Relaxed structures: Hf3TiN4

In Hf3TiN4, every Ti atom was replaced by Sc, Zr, Nb or In. Each began in the structure of Hf3TiN4, and the atoms and the lattice relaxed within its symmetry.

Hf3TiN4 (Pm-3m), relaxed in r2SCAN (VASP):
{"group": "Pm-3m", "cell": {"a": 4.46}, "sites": [["Hf", "3c", 0, 0.5, 0.5], ["N", "1b", 0.5, 0.5, 0.5], ["N", "3d", 0, 0, 0.5], ["Ti", "1a", 0, 0, 0]]}

Hf3ScN4 (Pm-3m), relaxed in PBEsol (GPAW):
{"group": "Pm-3m", "cell": {"a": 4.492}, "sites": [["Hf", "3c", 0, 0.5, 0.5], ["N", "1b", 0.5, 0.5, 0.5], ["N", "3d", 0, 0, 0.5], ["Sc", "1a", 0, 0, 0]]}

Hf3NbN4 (Pm-3m), relaxed in r2SCAN (VASP):
{"group": "Pm-3m", "cell": {"a": 4.488}, "sites": [["Hf", "3c", 0, 0.5, 0.5], ["N", "1b", 0.5, 0.5, 0.5], ["N", "3d", 0, 0, 0.5], ["Nb", "1a", 0, 0, 0]]}

Hf3NbN4 (Pm-3m), relaxed in PBEsol (GPAW):
{"group": "Pm-3m", "cell": {"a": 4.475}, "sites": [["Hf", "3c", 0, 0.5, 0.5], ["N", "1b", 0.5, 0.5, 0.5], ["N", "3d", 0, 0, 0.5], ["Nb", "1a", 0, 0, 0]]}

Hf3ScN4 (Pm-3m), held on the lattice of Hf3TiN4, relaxed in r2SCAN (VASP):
{"group": "Pm-3m", "cell": {"a": 4.46}, "sites": [["Hf", "3c", 0, 0.5, 0.5], ["N", "1b", 0.5, 0.5, 0.5], ["N", "3d", 0, 0, 0.5], ["Sc", "1a", 0, 0, 0]]}

Hf3ScN4 (Pm-3m), held on the lattice of Hf3TiN4, relaxed in PBEsol (GPAW):
{"group": "Pm-3m", "cell": {"a": 4.45}, "sites": [["Hf", "3c", 0, 0.5, 0.5], ["N", "1b", 0.5, 0.5, 0.5], ["N", "3d", 0, 0, 0.5], ["Sc", "1a", 0, 0, 0]]}
